Relaxed structures: Cd7S2Te5

One point defect at a time was put into Cd7S2Te5: Cd vacancy (site 1 of 7); Cd vacancy (site 3 of 7); Te vacancy (site 4 of 5). The perfect cell has 42 atoms. Its lattice was held, and the atoms relaxed.

A neutral Cd vacancy (site 1 of 7) in Cd7S2Te5 (R3m), 42-atom cell, spin-polarized, relaxed in r2SCAN:
41
Lattice="-6.7493 3.8967 0 0 7.7934 0 2.2498 -1.2989 -25.761" pbc="T T T"
Te 0.238 -0.138 -24.936
Te -2.493 3.752 -24.936
Te -4.496 8.076 -24.936
Cd -0.004 0.003 -22.126
Cd -2.238 3.9 -22.13
Cd -4.496 7.783 -22.13
S -2.232 1.289 -21.406
S -4.497 5.211 -21.406
S -0.011 5.187 -21.406
Cd -2.239 1.293 -18.885
Cd -4.498 5.206 -18.885
Cd -0.007 5.19 -18.884
Te -4.498 2.598 -17.798
Te 0.001 2.598 -17.772
Te -2.249 6.494 -17.773
Cd -4.498 2.598 -14.981
Cd 0 2.599 -14.956
Cd -2.251 6.494 -14.957
Te 0.005 -0.002 -13.876
Te -2.254 3.895 -13.872
Te -4.499 7.799 -13.872
Cd 0.002 -0.001 -11.045
Cd -2.252 3.896 -11.039
Cd -4.499 7.796 -11.039
Te -2.247 1.297 -9.963
Te -4.501 5.196 -9.963
Te -0.001 5.197 -9.963
Cd -2.24 1.293 -7.109
Cd -4.511 5.189 -7.11
Cd -0.001 5.208 -7.109
Te -4.492 2.593 -6.052
Te -0.001 2.608 -6.053
Te -2.26 6.489 -6.053
Cd -0.004 2.514 -3.126
Cd -2.18 6.539 -3.126
Cd -4.578 10.435 -3.122
S -2.254 3.899 -2.586
S -4.504 7.794 -2.587
S -0.005 7.796 -2.558
Cd -2.245 3.899 -0.011
Cd -4.5 7.788 -0.012

A neutral Cd vacancy (site 1 of 7) in Cd7S2Te5 (R3m), 42-atom cell, spin-polarized, relaxed in PBEsol:
41
Lattice="-6.6804 3.8571 0.0001 -0.0001 7.714 -0.0001 2.2272 -1.2855 -25.5121" pbc="T T T"
Cd 0.002 2.573 -25.508
Cd -2.227 6.426 -25.508
Te 0.286 -0.165 -24.719
Te -2.515 3.689 -24.72
Te -4.452 8.049 -24.72
Cd -2.218 3.859 -21.94
Cd -4.452 7.704 -21.94
Cd -0.006 7.716 -21.938
S -0.016 5.131 -21.219
S -4.452 5.161 -21.218
S -2.208 8.988 -21.218
Cd -0.01 5.135 -18.719
Cd -4.453 5.153 -18.718
Cd -2.215 8.991 -18.718
Te 0.001 2.57 -17.605
Te -2.226 6.426 -17.604
Te -4.452 10.284 -17.636
Cd 0 2.572 -14.815
Cd -2.228 6.427 -14.815
Cd -4.453 10.284 -14.844
Te 0.005 -0.004 -13.74
Te -2.232 3.853 -13.736
Te -4.454 7.72 -13.736
Cd 0.002 -0.001 -10.934
Cd -2.229 3.856 -10.929
Cd -4.454 7.717 -10.929
Te -2.224 1.285 -9.855
Te -4.455 5.145 -9.856
Te -0.002 5.144 -9.856
Cd -2.218 1.282 -7.031
Cd -4.463 5.139 -7.031
Cd -0.001 5.155 -7.031
Te -4.447 2.569 -5.976
Te 0 2.581 -5.977
Te -2.234 6.426 -5.976
Cd -0.001 2.486 -3.084
Cd -4.531 2.618 -3.082
Cd -2.152 6.475 -3.084
S -2.228 3.86 -2.555
S -4.455 7.716 -2.555
S -0.002 0.003 -2.459

A neutral Cd vacancy (site 3 of 7) in Cd7S2Te5 (R3m), 42-atom cell, spin-polarized, relaxed in r2SCAN:
41
Lattice="-6.7493 3.8967 0 0 7.7934 0 2.2498 -1.2989 -25.761" pbc="T T T"
Te -4.498 7.793 -24.864
Te 0.002 -0.001 -24.846
Te -2.248 3.896 -24.846
Cd 0.001 0.001 -22.009
Cd -2.249 3.897 -22.009
Cd -4.499 7.794 -22.022
S -4.499 5.198 -21.345
S 0.002 5.195 -21.345
S -2.251 9.092 -21.345
Cd -4.5 5.198 -18.8
Cd 0.002 5.195 -18.8
Cd -2.252 9.092 -18.801
Te -4.499 2.6 -17.72
Te -0.001 2.597 -17.72
Te -2.249 6.495 -17.721
Cd -0.002 2.602 -14.884
Cd -2.248 6.494 -14.884
Cd -4.504 10.39 -14.884
Te -0.002 0.001 -13.809
Te -2.252 3.898 -13.809
Te -4.502 7.794 -13.808
Cd -2.157 3.953 -10.949
Cd -0.004 7.683 -10.948
Cd -4.597 7.848 -10.947
Te -2.253 1.301 -9.947
Te -4.504 5.196 -9.947
Te -0.005 5.197 -9.709
Cd -2.248 1.3 -7.037
Cd -4.501 5.191 -7.037
Te 0.001 2.869 -6.239
Te -2.02 6.361 -6.239
Te -4.735 10.253 -6.239
Cd -4.489 2.601 -3.428
Cd 0.003 2.587 -3.427
Cd -2.253 6.496 -3.424
S 0.003 0.013 -2.712
S -2.26 3.888 -2.712
S -4.483 7.784 -2.712
Cd 0.002 0.007 -0.188
Cd -2.254 3.892 -0.187
Cd -4.49 7.789 -0.188

A neutral Cd vacancy (site 3 of 7) in Cd7S2Te5 (R3m), 42-atom cell, spin-polarized, relaxed in PBEsol:
41
Lattice="-6.6804 3.8571 0.0001 -0.0001 7.714 -0.0001 2.2272 -1.2855 -25.5121" pbc="T T T"
Te 0.002 -0.001 -24.616
Te -2.225 3.856 -24.616
Te -4.452 7.714 -24.638
Cd 0.001 -0.001 -21.803
Cd -2.225 3.858 -21.803
Cd -4.454 7.715 -21.818
S -4.453 5.145 -21.142
S 0.003 5.142 -21.137
S -2.228 8.999 -21.142
Cd -4.453 5.146 -18.619
Cd 0.002 5.142 -18.612
Cd -2.229 8.999 -18.619
Te -4.452 2.575 -17.533
Te -0.001 2.569 -17.533
Te -2.227 6.429 -17.533
Cd -4.455 2.574 -14.724
Cd -0.002 2.572 -14.724
Cd -2.231 6.431 -14.724
Te -2.225 3.861 -13.648
Te -4.461 7.718 -13.648
Te -0.003 7.711 -13.649
Cd -2.122 3.919 -10.815
Cd -0.002 7.591 -10.816
Cd -4.56 7.775 -10.814
Te -2.228 1.287 -9.837
Te -4.456 5.143 -9.837
Te -0.002 5.143 -9.534
Cd -2.225 1.286 -6.954
Cd -4.454 5.141 -6.955
Te 0.001 2.891 -6.213
Te -1.952 6.269 -6.213
Te -4.73 10.124 -6.213
Cd -4.446 2.573 -3.425
Cd 0.002 2.564 -3.426
Cd -2.23 6.43 -3.424
S 0.002 0.017 -2.712
S -2.241 3.847 -2.712
S -4.435 7.703 -2.712
Cd 0.002 0.008 -0.208
Cd -2.233 3.851 -0.208
Cd -4.444 7.708 -0.208

A neutral Te vacancy (site 4 of 5) in Cd7S2Te5 (R3m), 42-atom cell, relaxed in r2SCAN:
41
Lattice="-6.7493 3.8967 0 0 7.7934 0 2.2498 -1.2989 -25.761" pbc="T T T"
Te -4.434 7.756 -24.751
Te 0.078 -0.021 -24.639
Te -2.193 3.84 -24.639
Cd -4.296 7.676 -21.924
Cd 0.149 -0.004 -21.752
Cd -2.172 3.769 -21.752
S 0.116 5.128 -21.275
S -4.3 5.19 -21.003
S -2.146 8.921 -21.003
Cd 0.47 4.924 -18.82
Cd -3.988 5.618 -18.395
Cd -2.36 8.436 -18.394
Te 0.005 2.409 -17.735
Te -4.334 2.688 -17.735
Cd -2.55 6.668 -15.805
Cd -0.18 2.715 -14.897
Cd -4.691 10.488 -14.897
Te -2.437 4.204 -14.141
Te -0.359 7.802 -14.14
Te -4.561 7.829 -14.03
Cd -2.377 4.049 -11.278
Cd -0.195 7.828 -11.278
Cd -4.573 7.836 -11.179
Te -2.359 1.43 -10.136
Te -4.668 5.225 -10.136
Te -0.1 5.254 -10.127
Cd -2.299 1.345 -7.279
Cd -4.564 5.216 -7.279
Cd -0.057 5.229 -7.272
Te -0.047 2.631 -6.159
Te -2.308 6.529 -6.185
Te -4.552 10.415 -6.159
Cd 0.021 2.593 -3.291
Cd -2.237 6.487 -3.312
Cd -4.485 10.376 -3.291
S 0.016 -0.007 -2.595
S -2.236 3.886 -2.595
S -4.469 7.776 -2.571
Cd -6.693 3.889 -0.033
Cd -2.215 3.852 -0.033
Cd -4.407 7.74 0.001

A neutral Te vacancy (site 4 of 5) in Cd7S2Te5 (R3m), 42-atom cell, relaxed in PBEsol:
41
Lattice="-6.6804 3.8571 0.0001 -0.0001 7.714 -0.0001 2.2272 -1.2855 -25.5121" pbc="T T T"
Cd -2.141 6.379 -25.509
Te -4.394 7.68 -24.503
Te 0.072 -0.017 -24.394
Te -2.176 3.803 -24.394
Cd -4.257 7.598 -21.698
Cd 0.147 -0.005 -21.534
Cd -2.152 3.729 -21.534
S 0.117 5.073 -21.072
S -4.258 5.134 -20.788
S -2.124 8.832 -20.788
Cd 0.48 4.864 -18.635
Cd -3.947 5.558 -18.207
Cd -2.335 8.35 -18.207
Te 0.006 2.37 -17.548
Te -4.277 2.665 -17.548
Cd -2.53 6.603 -15.692
Cd -0.182 2.691 -14.741
Cd -4.649 10.383 -14.741
Te -2.417 4.182 -14.013
Te -0.377 7.716 -14.013
Te -4.501 7.741 -13.9
Cd -2.347 4.015 -11.18
Cd -0.194 7.743 -11.179
Cd -4.512 7.75 -11.078
Te -2.328 1.422 -10.044
Te -4.62 5.166 -10.043
Te -0.087 5.195 -10.036
Cd -2.27 1.332 -7.217
Cd -4.514 5.161 -7.216
Cd -0.051 5.175 -7.21
Te -0.042 2.604 -6.103
Te -2.281 6.462 -6.132
Te -4.501 10.308 -6.103
Cd 0.018 2.569 -3.259
Cd -2.218 6.424 -3.282
Cd -4.442 10.273 -3.259
S 0.012 -0.005 -2.572
S -2.216 3.85 -2.572
S -4.427 7.699 -2.547
Cd -2.197 3.817 -0.032
Cd -6.632 3.85 -0.032
